Computed properties of Al8As7Sb (Pmm2)

The starting structure is that of AlAs (F-43m), with 1/8 of the As replaced by Sb in one ordered arrangement.

The geometry is from PBEsol (VASP, 450 eV cutoff) under symmetry constraints. Single-point runs followed with the hybrid HSE06@PBE (GPAW). Values from the machine-learned potential PET-OMat-S follow a separate relaxation.

Computing times, on virtual CPUs of a shared server
Method | k-points | One run
PBEsol (VASP) | 6×3×2 | not given
MS2 (GPAW) | 6×3×2 | 7.1 min on 6 CPUs
HSE06@PBE (GPAW) | 3×2×1 | 1.7 min on 2 CPUs
PET-OMat-S | n/a | under 1 s on 1 CPU
One run is the wall time to compute the 16-atom cell from scratch, at fixed geometry with those k-points, plus any analysis of its bands, orbitals and charges, which differs between methods.

The HSE06@PBE k-mesh misses a band edge, which was reached by a step of 0.65 eV along the PBEsol bands.

The crystal is orthorhombic (Pmm2). Its primitive cell in fractional coordinates:
a, b, c = 4.064, 8.132, 11.46 Å; α, β, γ = 90°, 90°, 90°
Al 0 0 0.9996
Al 0 0.5 0.0158
Al 0.5 0.2479 0.2526
Al 0.5 0.7521 0.2526
Al 0 0.5 0.499
Al 0 0 0.4957
Al 0.5 0.7623 0.7425
Al 0.5 0.2377 0.7425
As 0 0.2444 0.1301
As 0 0.7556 0.1301
As 0.5 0.5 0.3748
As 0.5 0 0.3751
As 0 0.7536 0.6198
As 0 0.2464 0.6198
As 0.5 0 0.8751
Sb 0.5 0.5 0.8746

Property | PBEsol | HSE06@PBE | PET-OMat-S
Band gap (eV) | 0.92 | 1.67 | n/a
Formation energy (eV/atom) | −0.379 | n/a | −0.426
Volume per atom (Å³) | 23.67 | n/a | 24.33
Bulk modulus (GPa) | 69 | n/a | 64

In PBEsol the gap is direct; the valence edge is mainly Sb p and As p; the conduction edge is mainly As s and Al p.

At 0 K, PBEsol finds no imaginary vibration at the zone centre.